Relaxed structures: NiTiO3

The amount of Fe in NiTiO3 was varied, by putting it in place of one Ni atom in cells of 40 and 20 atoms. In each cell the atoms and the lattice relaxed.

NiTiO3 (R-3), spin-polarized, not the ground state, relaxed in LDA+U (our DFT code):
{"group": "R-3", "cell": {"a": 4.991, "c": 13.577}, "sites": [["Ni", "6c", 0, 0, 0.3504], ["O", "18f", 0.0135, 0.3122, 0.7531], ["Ti", "6c", 0, 0, 0.1445]]}

Fe substituting for Ni in NiTiO3 (R-3), 12.5% Fe, spin-polarized, not the ground state, relaxed in r2SCAN (our DFT code):
{"group": "R3", "cell": {"a": 10.069, "c": 13.726}, "sites": [["Fe", "3a", 0, 0, 0.6498], ["Ni", "3a", 0, 0, 0.3499], ["Ni", "9b", 0.1667, 0.3337, 0.9837], ["Ni", "9b", 0.1674, 0.8317, 0.6826], ["O", "9b", 0.0068, 0.8502, 0.247], ["O", "9b", 0.0078, 0.3503, 0.2476], ["O", "9b", 0.0084, 0.824, 0.5816], ["O", "9b", 0.0169, 0.6764, 0.086], ["O", "9b", 0.017, 0.1761, 0.0861], ["O", "9b", 0.16, 0.0068, 0.753], ["O", "9b", 0.1602, 0.4839, 0.0867], ["O", "9b", 0.1738, 0.6828, 0.5801], ["Ti", "3a", 0, 0, 0.1437], ["Ti", "3a", 0, 0, 0.8543], ["Ti", "9b", 0.0001, 0.5003, 0.1438], ["Ti", "9b", 0.0014, 0.5003, 0.8559]]}

Fe substituting for Ni in NiTiO3 (R-3), 12.5% Fe, spin-polarized, not the ground state, relaxed in PBEsol (Quantum ESPRESSO):
{"group": "R3", "cell": {"a": 10.015, "c": 13.607}, "sites": [["Fe", "3a", 0, 0, 0.6473], ["Ni", "3a", 0, 0, 0.3484], ["Ni", "9b", 0.0012, 0.5006, 0.3487], ["Ni", "9b", 0.1665, 0.3338, 0.9849], ["O", "9b", 0.0055, 0.8487, 0.2476], ["O", "9b", 0.0062, 0.3492, 0.248], ["O", "9b", 0.008, 0.8277, 0.5813], ["O", "9b", 0.0145, 0.1763, 0.0856], ["O", "9b", 0.0153, 0.6764, 0.0855], ["O", "9b", 0.1565, 0.0063, 0.753], ["O", "9b", 0.1608, 0.4853, 0.0855], ["O", "9b", 0.1714, 0.6819, 0.5818], ["Ti", "3a", 0, 0, 0.1453], ["Ti", "3a", 0, 0, 0.858], ["Ti", "9b", 0.0029, 0.4999, 0.8536], ["Ti", "9b", 0.1663, 0.8328, 0.4782]]}

Fe substituting for Ni in NiTiO3 (R-3), 12.5% Fe, spin-polarized, not the ground state, relaxed in LDA+U (our DFT code):
{"group": "R3", "cell": {"a": 10.002, "c": 13.591}, "sites": [["Fe", "3a", 0, 0, 0.6469], ["Ni", "3a", 0, 0, 0.3506], ["Ni", "9b", 0.1666, 0.3336, 0.9826], ["Ni", "9b", 0.1675, 0.8321, 0.6838], ["O", "9b", 0.0062, 0.8509, 0.2466], ["O", "9b", 0.008, 0.3513, 0.2474], ["O", "9b", 0.01, 0.8226, 0.5806], ["O", "9b", 0.0175, 0.6774, 0.086], ["O", "9b", 0.0179, 0.1772, 0.0864], ["O", "9b", 0.1584, 0.0059, 0.7544], ["O", "9b", 0.1604, 0.483, 0.087], ["O", "9b", 0.1738, 0.6834, 0.58], ["Ti", "3a", 0, 0, 0.1447], ["Ti", "3a", 0, 0, 0.854], ["Ti", "9b", 0.0001, 0.5004, 0.1447], ["Ti", "9b", 0.0014, 0.5005, 0.8549]]}

Fe substituting for Ni in NiTiO3 (R-3), 12.5% Fe, spin-polarized, not the ground state, relaxed in r2SCAN+rVV10 (our DFT code):
{"group": "R3", "cell": {"a": 10.048, "c": 13.667}, "sites": [["Fe", "3a", 0, 0, 0.6497], ["Ni", "3a", 0, 0, 0.35], ["Ni", "9b", 0.1667, 0.3337, 0.9835], ["Ni", "9b", 0.1674, 0.8317, 0.6828], ["O", "9b", 0.0065, 0.85, 0.2471], ["O", "9b", 0.0075, 0.3502, 0.2477], ["O", "9b", 0.0085, 0.8243, 0.5817], ["O", "9b", 0.0168, 0.6765, 0.0859], ["O", "9b", 0.0168, 0.1762, 0.0859], ["O", "9b", 0.1599, 0.0064, 0.7529], ["O", "9b", 0.1605, 0.4841, 0.0866], ["O", "9b", 0.1735, 0.6826, 0.5803], ["Ti", "3a", 0, 0, 0.1437], ["Ti", "3a", 0, 0, 0.8542], ["Ti", "9b", 0.0001, 0.5003, 0.1439], ["Ti", "9b", 0.0014, 0.5004, 0.8558]]}

Fe substituting for Ni in NiTiO3 (R-3), 25% Fe, spin-polarized, not the ground state, relaxed in r2SCAN (our DFT code):
20
Lattice="-5.044 0 0 2.522 -4.3683 0 2.522 -1.4561 9.1508" pbc="T T T"
Ni -2.522 -1.456 0.227
O 0.838 -4.248 1.192
O -1.576 -2.97 1.192
O 0.737 -1.519 1.192
Ti 2.522 -4.368 2.001
Ti 0 -2.912 2.575
O -0.968 -4.301 3.399
O 1.687 -3.056 3.399
O -0.719 -1.379 3.399
Ni -2.522 -1.456 4.338
Ni 2.522 -4.368 4.79
O 0.721 -4.449 5.758
O -1.692 -2.768 5.758
O 0.971 -1.519 5.758
Ti 0 -2.912 6.533
Ti -2.522 -1.456 7.154
O -0.703 -4.29 7.972
O 1.545 -2.832 7.972
O -0.842 -1.614 7.972
Fe 2.522 -4.368 8.928

Fe substituting for Ni in NiTiO3 (R-3), 25% Fe, spin-polarized, not the ground state, relaxed in PBEsol (Quantum ESPRESSO) (doubtful):
20
Lattice="-5.0128 0 0 2.5064 -4.3412 0 2.5064 -1.4471 9.0815" pbc="T T T"
Ni -2.506 -1.447 0.216
O 0.814 -4.212 1.171
O -1.548 -2.94 1.171
O 0.734 -1.53 1.171
Ti 2.506 -4.341 1.99
Ti 0 -2.894 2.587
O -0.961 -4.295 3.378
O 1.693 -3.026 3.378
O -0.732 -1.362 3.378
Ni -2.506 -1.447 4.323
Ni 2.506 -4.341 4.746
O 0.734 -4.427 5.714
O -1.695 -2.763 5.714
O 0.961 -1.492 5.714
Ti 0 -2.894 6.497
Ti -2.506 -1.447 7.068
O -0.728 -4.254 7.923
O 1.541 -2.845 7.923
O -0.813 -1.584 7.923
Fe 2.506 -4.341 8.83

Fe substituting for Ni in NiTiO3 (R-3), 25% Fe, spin-polarized, not the ground state, relaxed in LDA+U (our DFT code):
20
Lattice="-5.0109 0 0 2.5055 -4.3396 0 2.5055 -1.4465 9.071" pbc="T T T"
Ni -2.505 -1.447 0.246
O 0.822 -4.21 1.2
O -1.552 -2.946 1.2
O 0.73 -1.522 1.2
Ti 2.505 -4.34 1.989
Ti 0 -2.893 2.554
O -0.971 -4.273 3.368
O 1.681 -3.044 3.368
O -0.71 -1.362 3.368
Ni -2.505 -1.447 4.289
Ni 2.505 -4.34 4.762
O 0.716 -4.43 5.707
O -1.689 -2.745 5.707
O 0.973 -1.505 5.707
Ti 0 -2.893 6.491
Ti -2.505 -1.447 7.073
O -0.674 -4.251 7.893
O 1.513 -2.798 7.893
O -0.839 -1.63 7.893
Fe 2.505 -4.34 8.803

Fe substituting for Ni in NiTiO3 (R-3), 25% Fe, spin-polarized, not the ground state, relaxed in r2SCAN+rVV10 (our DFT code):
20
Lattice="-5.0343 0 0 2.5172 -4.3598 0 2.5172 -1.4533 9.1116" pbc="T T T"
Ni -2.517 -1.453 0.228
O 0.835 -4.241 1.185
O -1.573 -2.962 1.185
O 0.739 -1.516 1.185
Ti 2.517 -4.36 1.996
Ti 0 -2.907 2.562
O -0.966 -4.295 3.386
O 1.686 -3.049 3.386
O -0.72 -1.375 3.386
Ni -2.517 -1.453 4.316
Ni 2.517 -4.36 4.772
O 0.722 -4.442 5.731
O -1.691 -2.765 5.731
O 0.968 -1.513 5.731
Ti 0 -2.907 6.506
Ti -2.517 -1.453 7.121
O -0.704 -4.281 7.939
O 1.542 -2.829 7.939
O -0.838 -1.61 7.939
Fe 2.517 -4.36 8.888
